Relaxed structures: BaPbTa2O6

Biaxial strain was applied to BaPbTa2O6 in the (001) plane. Positive strain is tensile. The atoms and the rest of the lattice relaxed, so that the only stress is the imposed one.

BaPbTa2O6 (P4/mmm), -2% biaxial strain in the (001) plane, relaxed in r2SCAN (VASP):
{"group": "P4/mmm", "cell": {"a": 3.992, "c": 8.277}, "sites": [["Ba", "1c", 0.5, 0.5, 0], ["O", "1a", 0, 0, 0], ["O", "1b", 0, 0, 0.5], ["O", "4i", 0, 0.5, 0.2494], ["Pb", "1d", 0.5, 0.5, 0.5], ["Ta", "2g", 0, 0, 0.2502]]}

BaPbTa2O6 (P4/mmm), -2% biaxial strain in the (001) plane, relaxed in PBEsol (VASP):
{"group": "P4/mmm", "cell": {"a": 3.972, "c": 8.23}, "sites": [["Ba", "1c", 0.5, 0.5, 0], ["O", "1a", 0, 0, 0], ["O", "1b", 0, 0, 0.5], ["O", "4i", 0, 0.5, 0.2484], ["Pb", "1d", 0.5, 0.5, 0.5], ["Ta", "2g", 0, 0, 0.2499]]}

BaPbTa2O6 (P4/mmm), -1% biaxial strain in the (001) plane, relaxed in r2SCAN (VASP):
{"group": "P4/mmm", "cell": {"a": 4.032, "c": 8.224}, "sites": [["Ba", "1c", 0.5, 0.5, 0], ["O", "1a", 0, 0, 0], ["O", "1b", 0, 0, 0.5], ["O", "4i", 0, 0.5, 0.2495], ["Pb", "1d", 0.5, 0.5, 0.5], ["Ta", "2g", 0, 0, 0.2506]]}

BaPbTa2O6 (P4/mmm), -1% biaxial strain in the (001) plane, relaxed in PBEsol (VASP):
{"group": "P4/mmm", "cell": {"a": 4.013, "c": 8.181}, "sites": [["Ba", "1c", 0.5, 0.5, 0], ["O", "1a", 0, 0, 0], ["O", "1b", 0, 0, 0.5], ["O", "4i", 0, 0.5, 0.2485], ["Pb", "1d", 0.5, 0.5, 0.5], ["Ta", "2g", 0, 0, 0.2503]]}

BaPbTa2O6 (P4/mmm), +1% biaxial strain in the (001) plane, relaxed in r2SCAN (VASP):
{"group": "P4/mmm", "cell": {"a": 4.114, "c": 8.122}, "sites": [["Ba", "1c", 0.5, 0.5, 0], ["O", "1a", 0, 0, 0], ["O", "1b", 0, 0, 0.5], ["O", "4i", 0, 0.5, 0.25], ["Pb", "1d", 0.5, 0.5, 0.5], ["Ta", "2g", 0, 0, 0.2512]]}

BaPbTa2O6 (P4/mmm), +1% biaxial strain in the (001) plane, relaxed in PBEsol (VASP):
{"group": "P4/mmm", "cell": {"a": 4.094, "c": 8.089}, "sites": [["Ba", "1c", 0.5, 0.5, 0], ["O", "1a", 0, 0, 0], ["O", "1b", 0, 0, 0.5], ["O", "4i", 0, 0.5, 0.2488], ["Pb", "1d", 0.5, 0.5, 0.5], ["Ta", "2g", 0, 0, 0.2508]]}

BaPbTa2O6 (P4/mmm), +2% biaxial strain in the (001) plane, relaxed in r2SCAN (VASP):
{"group": "P4/mmm", "cell": {"a": 4.154, "c": 8.075}, "sites": [["Ba", "1c", 0.5, 0.5, 0], ["O", "1a", 0, 0, 0], ["O", "1b", 0, 0, 0.5], ["O", "4i", 0, 0.5, 0.2505], ["Pb", "1d", 0.5, 0.5, 0.5], ["Ta", "2g", 0, 0, 0.2514]]}

BaPbTa2O6 (P4/mmm), +2% biaxial strain in the (001) plane, relaxed in PBEsol (VASP):
{"group": "P4/mmm", "cell": {"a": 4.135, "c": 8.046}, "sites": [["Ba", "1c", 0.5, 0.5, 0], ["O", "1a", 0, 0, 0], ["O", "1b", 0, 0, 0.5], ["O", "4i", 0, 0.5, 0.2492], ["Pb", "1d", 0.5, 0.5, 0.5], ["Ta", "2g", 0, 0, 0.2509]]}

BaPbTa2O6 (P4/mmm), +2% biaxial strain in the (001) plane, other dimensions held, relaxed in r2SCAN (VASP):
{"group": "P4/mmm", "cell": {"a": 4.154, "c": 8.172}, "sites": [["Ba", "1c", 0.5, 0.5, 0], ["O", "1a", 0, 0, 0], ["O", "1b", 0, 0, 0.5], ["O", "4i", 0, 0.5, 0.25], ["Pb", "1d", 0.5, 0.5, 0.5], ["Ta", "2g", 0, 0, 0.2513]]}

BaPbTa2O6 (P4/mmm), +2% biaxial strain in the (001) plane, other dimensions held, relaxed in PBEsol (VASP):
{"group": "P4/mmm", "cell": {"a": 4.135, "c": 8.133}, "sites": [["Ba", "1c", 0.5, 0.5, 0], ["O", "1a", 0, 0, 0], ["O", "1b", 0, 0, 0.5], ["O", "4i", 0, 0.5, 0.2488], ["Pb", "1d", 0.5, 0.5, 0.5], ["Ta", "2g", 0, 0, 0.2509]]}
